Relaxed structures: Li2TeS3

Films of Li2TeS3 were cut with (001) or (010) faces. Each has the bulk's composition, and bare surfaces. The in-plane lattice was held at the bulk's, and all atoms relaxed.

Li2TeS3 (P21/c), relaxed in PBEsol (VASP):
{"group": "P2_1/c", "cell": {"a": 5.355, "b": 11.324, "c": 7.668, "beta": 91.25}, "sites": [["Li", "4e", 0.2376, 0.5873, 0.8695], ["Li", "4e", 0.2576, 0.2303, 0.857], ["S", "4e", 0.2324, 0.7473, 0.1214], ["S", "4e", 0.2546, 0.0752, 0.6252], ["S", "4e", 0.2749, 0.0953, 0.1322], ["Te", "4e", 0.279, 0.5852, 0.3236]]}

The (001) surface of Li2TeS3 (P21/c), 7.7 Å film, relaxed in PBEsol (VASP):
24
Lattice="5.3542 0 0 0 11.3246 0 0 0 18.8028" pbc="T T F"
S 1.327 8.602 6.442
S 1.362 4.867 6.465
S 1.411 1.08 6.625
Te 3.727 0.985 6.92
Li 4.064 8.667 6.858
Li 4.067 4.748 6.964
Te 1.446 6.749 7.894
Li 1.312 3.094 8.211
Li 1.223 10.404 8.285
S 3.826 6.761 8.367
S 3.957 10.508 8.426
S 4.057 2.794 8.458
S 1.129 8.53 10.345
S 1.23 0.816 10.377
S 1.36 4.564 10.436
Li 3.964 0.92 10.518
Li 3.875 8.231 10.591
Te 3.741 4.575 10.909
Li 1.119 6.576 11.838
Li 1.123 2.657 11.945
Te 1.459 10.34 11.883
S 3.776 10.244 12.178
S 3.825 6.458 12.338
S 3.86 2.723 12.361

The (010) surface of Li2TeS3 (P21/c), 11.3 Å film, relaxed in PBEsol (VASP):
24
Lattice="7.6686 0.0004 0 -0.1167 5.3529 0 0 0 22.6215" pbc="T T F"
S 2.741 3.855 6.572
S 6.737 3.92 6.633
Li 6.731 1.354 6.841
Te 2.765 1.568 6.908
Li 4.837 4.092 7.887
Li 0.78 3.998 8.258
S 4.688 1.26 8.436
S 1.046 1.229 8.498
S 6.759 3.913 10.344
Li 2.945 1.297 10.358
S 2.723 4.012 10.444
Te 6.517 1.382 10.548
Te 1.035 3.971 12.073
S 4.829 1.341 12.177
S 0.793 1.44 12.277
Li 4.607 4.057 12.263
S 6.506 4.124 14.124
S 2.864 4.094 14.186
Li 6.772 1.356 14.363
Li 2.715 1.262 14.735
Te 4.787 3.785 15.714
Li 0.821 3.999 15.781
S 0.815 1.434 15.988
S 4.811 1.498 16.05
